Relaxed structures: ReO3

In ReO3, one O atom in 24 was replaced by N, F or Cl. All runs used one cell of 32 atoms, in which the atoms and the lattice relaxed.

N substituting for O in ReO3 (Pm-3m), 1 in 24, relaxed in PBEsol (VASP):
{"group": "P4/mmm", "cell": {"a": 7.535, "c": 7.543}, "sites": [["N", "1a", 0, 0, 0], ["O", "1b", 0, 0, 0.5], ["O", "1c", 0.5, 0.5, 0], ["O", "1d", 0.5, 0.5, 0.5], ["O", "2e", 0, 0.5, 0.5], ["O", "2f", 0, 0.5, 0], ["O", "8s", 0, 0.2519, 0.2502], ["O", "8t", 0.2504, 0.5, 0.2501], ["Re", "2g", 0, 0, 0.2445], ["Re", "2h", 0.5, 0.5, 0.25], ["Re", "4i", 0, 0.5, 0.2502]]}

F substituting for O in ReO3 (Pm-3m), 1 in 24, relaxed in PBEsol (VASP):
{"group": "P4/mmm", "cell": {"a": 7.53, "c": 7.59}, "sites": [["F", "1b", 0, 0, 0.5], ["O", "1a", 0, 0, 0], ["O", "1c", 0.5, 0.5, 0], ["O", "1d", 0.5, 0.5, 0.5], ["O", "2e", 0, 0.5, 0.5], ["O", "2f", 0, 0.5, 0], ["O", "8s", 0, 0.2486, 0.2498], ["O", "8t", 0.2495, 0.5, 0.2499], ["Re", "2g", 0, 0, 0.2375], ["Re", "2h", 0.5, 0.5, 0.25], ["Re", "4i", 0, 0.5, 0.25]]}

Cl substituting for O in ReO3 (Pm-3m), 1 in 24, relaxed in PBEsol (VASP):
32
Lattice="7.4984 0.0332 -0.0336 -0.0003 5.365 5.3646 -0.0473 -5.3024 5.302" pbc="T T T"
O 5.63 0.195 0.156
Cl 0.754 0.803 1.877
O 5.629 2.523 2.483
O 5.578 -2.612 2.634
O 7.454 -1.111 3.79
O 3.675 -1.265 3.94
O 3.704 -3.937 3.96
O 3.709 1.406 3.983
O -0.033 -3.809 4.161
O 7.426 1.637 4.227
O 5.578 0.043 5.287
O 1.817 0.068 5.322
Re 3.699 0.057 5.296
Re 7.445 0.079 5.3
O 7.427 3.816 6.408
O -0.034 -1.481 6.488
O 3.46 -3.935 6.614
O 3.702 -1.283 6.613
O 3.71 4.057 6.635
O 3.719 1.384 6.652
O 7.426 1.218 6.824
Re 3.686 -2.579 7.958
Re 7.417 -2.478 8.02
O 1.817 2.719 7.974
Re 3.699 2.738 7.977
Re 7.445 2.747 7.969
O 1.826 -2.323 8.187
O 7.119 -1.017 9.059
O 3.958 -1.234 9.276
O 1.827 -0.144 10.367
Re 7.419 0.022 10.521
Re 3.687 0.09 10.627
